Relaxed structures: GeSi5N8

In GeSi5N8, one N atom in 16 (next to 1 Ge and 2 Si) was replaced by C, O or S. All runs used one cell of 28 atoms, in which the atoms and the lattice relaxed.

C substituting for N (next to 1 Ge and 2 Si) in GeSi5N8 (I-4), 1 in 16, spin-polarized, relaxed in PBEsol (VASP):
28
Lattice="-6.5297 -0.0348 0.0345 -0.0348 -6.522 -0.0292 -0.0349 0.0295 6.5707" pbc="T T T"
N -5.091 -3.495 0.618
N -1.485 -3.012 0.578
Si -2.504 -1.636 0.837
Si -4.133 -4.916 0.873
N -5.17 -6.342 1.032
N -1.483 -0.176 0.98
Ge -0.032 -3.245 1.643
N -3.1 -4.698 2.294
N -3.504 -1.842 2.279
Si -1.675 -5.715 2.431
Si -4.924 -0.822 2.473
N -0.265 -4.73 2.693
N -6.32 -1.811 2.742
Si -3.279 -3.265 3.299
N -4.816 -6.338 3.84
N -1.797 -0.229 3.836
Si -5.775 -4.928 4.129
Si -0.807 -1.606 4.104
N -4.705 -3.518 4.344
N -1.839 -3.011 4.277
Ge -3.286 -0.016 4.914
N -0.242 -5.054 5.532
N -6.349 -1.442 5.582
Si -1.645 -3.988 5.723
Si -4.935 -2.48 5.773
C -3.115 -5.023 5.969
N -3.529 -1.501 5.992
Si -0.041 0.029 6.557

O substituting for N (next to 1 Ge and 2 Si) in GeSi5N8 (I-4), 1 in 16, spin-polarized, relaxed in PBEsol (VASP):
28
Lattice="-6.4631 -0.0167 -0.0153 -0.0166 -6.5634 -0.0611 0.0153 0.0614 6.626" pbc="T T T"
N -5.042 -3.525 0.548
N -1.425 -2.998 0.569
Si -2.463 -1.635 0.805
N -5.022 -6.35 0.907
Si -4.044 -4.878 0.869
N -1.45 -0.183 0.977
Ge -0.008 -3.258 1.659
N -3.027 -4.709 2.279
N -3.448 -1.856 2.252
Si -1.618 -5.77 2.394
Si -4.849 -0.801 2.419
N -0.235 -4.76 2.673
N -6.226 -1.808 2.692
Si -3.222 -3.274 3.294
N -4.778 -6.363 3.755
N -1.749 -0.255 3.813
Si -5.703 -4.936 4.074
Si -0.754 -1.613 4.122
N -4.646 -3.529 4.32
N -1.789 -3.039 4.31
Ge -3.248 -0.009 4.907
N -0.25 -5.077 5.54
N -6.234 -1.409 5.561
Si -1.564 -3.934 5.795
Si -4.839 -2.486 5.751
N -3.426 -1.534 5.997
O -2.973 -4.715 6.207
Si -6.446 0.036 6.58

S substituting for N (next to 1 Ge and 2 Si) in GeSi5N8 (I-4), 1 in 16, relaxed in PBEsol (VASP):
28
Lattice="-6.6173 -0.0321 0.0222 -0.0322 -6.5098 0.0338 -0.0218 -0.0348 6.7233" pbc="T T T"
N -1.481 -3.006 0.616
N -5.201 -3.498 0.695
Si -2.503 -1.618 0.892
N -5.266 -6.309 1.117
Si -4.253 -4.877 1.104
N -1.439 -0.199 1.06
Ge -0.06 -3.263 1.738
N -3.545 -1.826 2.307
N -3.125 -4.651 2.433
Si -5.022 -0.838 2.469
Si -1.687 -5.71 2.563
N -0.286 -4.711 2.834
N -6.383 -1.836 2.797
Si -3.348 -3.172 3.475
N -4.911 -6.332 3.886
N -1.733 -0.231 3.923
Si -5.835 -4.929 4.245
Si -0.717 -1.593 4.202
N -1.817 -2.971 4.424
N -4.814 -3.492 4.459
Ge -3.408 -0.639 4.682
N -0.191 -5.078 5.698
N -6.395 -1.469 5.719
Si -1.507 -3.927 5.853
S -3.18 -5.197 6.047
Si -5.01 -2.562 5.97
N -3.609 -1.61 6.289
Si -0.068 -6.515 6.755
